Relaxed structures: InGaS3

Films of InGaS3 with (11-20) faces were cut to different thicknesses. Each has the bulk's composition, and bare surfaces. The in-plane lattice was held at the bulk's, and all atoms relaxed.

The (11-20) surface of InGaS3 (R3c), 6.4 Å film, relaxed in PBEsol (GPAW):
20
Lattice="9.2842 0.0001 0 -0.5642 6.7379 0 0 0 18.7548" pbc="T T F"
S 6.504 3.353 6.615
S 0.608 5.633 6.66
S 3.492 1.185 6.776
In 2.857 5.49 7.85
Ga 1.403 0.908 7.995
Ga 5.31 2.011 7.968
In 7.822 4.925 8.006
S 8.41 0.875 8.366
S 5.158 6.066 8.583
S 2.036 3.244 8.833
S 1.754 6.613 9.922
S 5.44 2.697 10.172
S 8.128 4.244 10.389
In 8.104 1.556 10.749
Ga 1.121 4.277 10.759
Ga 5.028 5.38 10.787
In 3.139 2.121 10.905
S 3.21 4.554 11.979
S 0.89 2.264 12.095
S 6.222 6.722 12.14

The (11-20) surface of InGaS3 (R3c), 9.5 Å film, relaxed in PBEsol (GPAW):
30
Lattice="9.2842 0.0001 0 -0.5642 6.7379 0 0 0 21.9356" pbc="T T F"
S 6.829 3.504 6.257
S 4.275 0.895 6.467
S 0.544 6.161 6.629
Ga 5.888 1.958 7.597
In 7.668 5.164 7.778
In 2.854 5.71 7.806
Ga 1.011 1.162 8.155
S 8.035 0.932 8.579
S 1.909 3.177 8.835
S 5.108 5.659 8.827
S 1.53 6.551 9.836
S 5.332 2.289 9.915
S 7.961 4.32 10.148
Ga 5.466 4.556 10.784
In 3.029 1.867 10.934
In 7.671 1.867 11.002
Ga 0.824 4.556 11.151
S 3.319 4.32 11.787
S 0.69 2.289 12.021
S 6.172 6.551 12.099
S 6.551 3.177 13.1
S 0.466 5.659 13.108
S 3.393 0.932 13.357
Ga 5.653 1.162 13.781
In 7.496 5.71 14.129
In 3.026 5.164 14.158
Ga 1.246 1.958 14.339
S 5.187 6.161 15.306
S 8.917 0.895 15.469
S 2.187 3.504 15.679

The (11-20) surface of InGaS3 (R3c), 12.7 Å film, relaxed in PBEsol (GPAW):
40
Lattice="9.2842 0.0001 0 -0.5642 6.7379 0 0 0 25.1164" pbc="T T F"
S 4.978 0.625 6.005
S 7.054 3.723 6.248
S 1.001 6.164 6.444
Ga 6.41 1.827 7.235
S 1.811 3.004 7.474
In -0.315 4.361 7.518
In 3.24 6.415 7.873
Ga 0.906 0.953 8.003
S 8.029 0.778 8.571
S 4.82 4.928 9.153
S 5.277 1.654 9.38
In 3.175 2.918 9.569
S 2.278 0.391 9.772
S 8.193 4.646 9.916
In 7.262 2.32 10.632
Ga 4.644 5.263 11.407
Ga 0.493 4.376 11.518
S 0.218 2.052 11.661
S 2.742 3.974 11.817
S 6.266 0.267 12.517
S 5.984 3.636 12.599
S 3.024 0.605 13.3
S -0.064 5.421 13.455
Ga 0.775 1.008 13.598
Ga 4.926 1.894 13.71
In 6.98 5.689 14.485
S 8.475 1.277 15.2
S 1.996 3.76 15.345
In 2.893 6.287 15.547
S 4.995 5.023 15.737
S 5.102 1.559 15.964
S 7.747 4.147 16.545
Ga 0.624 4.322 17.113
In 3.522 3.046 17.244
In -0.033 0.992 17.598
S 1.528 6.373 17.643
Ga 6.127 5.196 17.881
S 1.283 2.795 18.673
S 7.336 0.354 18.868
S 4.696 3.994 19.111
